Relaxed structures: Hf2Zr2S5Se3

In a sheet of Hf2Zr2S5Se3, a fraction x of the S atoms was replaced by Te. Every composition used one cell of 12 atoms with 5 of these sites, and the atoms and the in-plane lattice relaxed.

A sheet of Hf2Zr2S5Se3, relaxed in PBEsol (VASP):
12
Lattice="3.6531 0 0 0 12.6424 0 0 0 16.2515" pbc="T T F"
Se 0 2.138 6.467
S 1.827 5.296 6.707
S 0 8.41 6.7
S 1.827 11.546 6.676
Zr 0 0.002 8.084
Hf 1.827 3.177 8.081
Hf 0 6.336 8.127
Zr 1.827 9.455 8.12
S 1.827 1.084 9.493
S 1.827 7.343 9.56
Se 0 4.196 9.708
Se 0 10.55 9.751

A sheet of Hf2Zr2TeS4Se3, relaxed in PBEsol (VASP):
12
Lattice="3.6728 0 0 0 12.7891 0 0 0 16.3676" pbc="T T F"
Se 0 2.124 6.605
S 1.836 5.359 6.71
S 0 8.511 6.697
S 1.836 11.692 6.772
Hf 1.836 3.296 8.11
Hf 0 6.439 8.107
Zr 1.836 9.541 8.141
Zr 0 12.726 8.146
S 1.836 7.411 9.549
Se 0 4.321 9.723
Se 0 10.584 9.779
Te 1.836 1.125 10.051

A sheet of Hf2Zr2Te3S2Se3, relaxed in PBEsol (VASP):
12
Lattice="3.7094 0 0 0 13.0364 0 0 0 16.4853" pbc="T T F"
Te 1.855 11.876 6.242
Se 0 2.265 6.652
S 1.855 5.492 6.892
S 0 8.562 6.862
Zr 0 0.007 8.111
Hf 1.855 3.345 8.202
Zr 1.855 9.72 8.178
Hf 0 6.486 8.252
Se 0 10.898 9.706
Se 0 4.33 9.825
Te 1.855 1.1 10.023
Te 1.855 7.62 10.156

A sheet of Hf2Zr2Te4SSe3, relaxed in PBEsol (VASP):
12
Lattice="3.7499 0 0 0 13.1249 0 0 0 16.5441" pbc="T T F"
Te 1.875 5.509 6.421
Te 1.875 11.975 6.378
Se 0 2.196 6.727
S 0 8.719 6.954
Hf 1.875 3.289 8.249
Hf 0 6.596 8.281
Zr 1.875 9.816 8.287
Zr 0 13.112 8.252
Se 0 4.388 9.777
Se 0 10.963 9.834
Te 1.875 1.124 10.121
Te 1.875 7.625 10.177

A sheet of Hf2Zr2Te5Se3, relaxed in PBEsol (VASP):
12
Lattice="3.7938 0 0 0 13.277 0 0 0 16.6029" pbc="T T F"
Te 1.897 5.495 6.516
Te 0 8.798 6.519
Te 1.897 12.203 6.467
Se 0 2.237 6.833
Zr 0 0.024 8.339
Zr 1.897 10.01 8.345
Hf 1.897 3.3 8.362
Hf 0 6.579 8.363
Se 0 11.087 9.847
Se 0 4.419 9.865
Te 1.897 7.747 10.142
Te 1.897 1.124 10.216
